Computed properties of Mn2Fe4SnSi (P4/mmm)

Mn2Fe4SnSi was modelled from MnFe2Si (Fm-3m) by making a 1 + 1 superlattice of Si and Sn (001) planes.

Method
PBEsol: plane-wave DFT (VASP), gave the structure
PET-OMat-S: machine-learned potential, relaxed for itself
rMS-RPBEl: meta-GGA DFT (VASP), at the PBEsol geometry

Computing times, on virtual CPUs of a shared Intel Xeon server
Method | k-points | One run
PBEsol (VASP) | 10×10×7 | not given
rMS-RPBEl (VASP) | 10×10×7 | not given
r2SCAN (GPAW) | 10×10×7 | 8.3 min on 8 CPUs
PET-OMat-S | n/a | under 1 s on 1 CPU
PBEsol+DMFT (w2dynamics) | 10×10×6 | not given
One run is the wall time to compute the 8-atom cell from scratch, at fixed geometry with those k-points, plus any analysis of its bands, orbitals and charges, which differs between methods. DMFT's k-points and times are for primitive cells, which can have fewer atoms, and one run covers its bands and all the iterations of its loop.

The formation energy's elemental references include antiferromagnetic fcc Mn. The anisotropy is the energy with the spins across an axis, as a mean over such directions, less that with them along it. Here that axis is the crystal's main axis of symmetry. It is the spin-orbit part alone, with no dipolar or shape energy, for a perfectly ordered crystal at 0 K, from the magnetic force theorem on a finer k-mesh than the one listed (in the first method, 16×16×11). In tests on 17 metals, PBEsol gave the measured sign for 16, but came within a factor of two for only 10. rMS-RPBEl is a regularised meta-GGA “made simple”, meant for molecules on metals. The spins were started parallel, and another order may lie lower.

Structure
Tetragonal, P4/mmm (No. 123), with a = 3.973 Å, c = 5.872 Å
Sn 1c (1/2, 1/2, 0)
Si 1b (0, 0, 1/2)
Mn 1a (0, 0, 0), 1d (1/2, 1/2, 1/2)
Fe 4i (0, 1/2, 0.275)

Properties
Formation energy (eV/atom): PBEsol gives −0.167, PET-OMat-S gives −0.121
Spin moment per atom (μB): PBEsol gives 0.75, rMS-RPBEl gives 0.75
Volume per atom (Å³): PBEsol gives 11.59, PET-OMat-S gives 12.12
Magnetocrystalline anisotropy (positive for an easy axis), in meV/atom: PBEsol gives −0.036

It has no band gap in PBEsol, and the states at the Fermi level are mainly Fe d and Mn d. r2SCAN in the program GPAW disagrees on the spin moment per atom, giving 1.47 μB. Dynamical mean-field theory (PBEsol+DMFT in w2dynamics; U = 6.6 eV and J = 0.82 eV on Fe d; U = 6 eV and J = 0.76 eV on Mn d) describes the paramagnet at 600 K. Such results depend on U and J. The paramagnet is a bad metal, in which d electrons of Mn scatter too strongly to form quasiparticles, so it has no mass enhancement. It has unscreened d moments of up to 3.1 μB.

Stability
At 0 K, PET-OMat-S finds no imaginary vibration in a supercell of 64 atoms.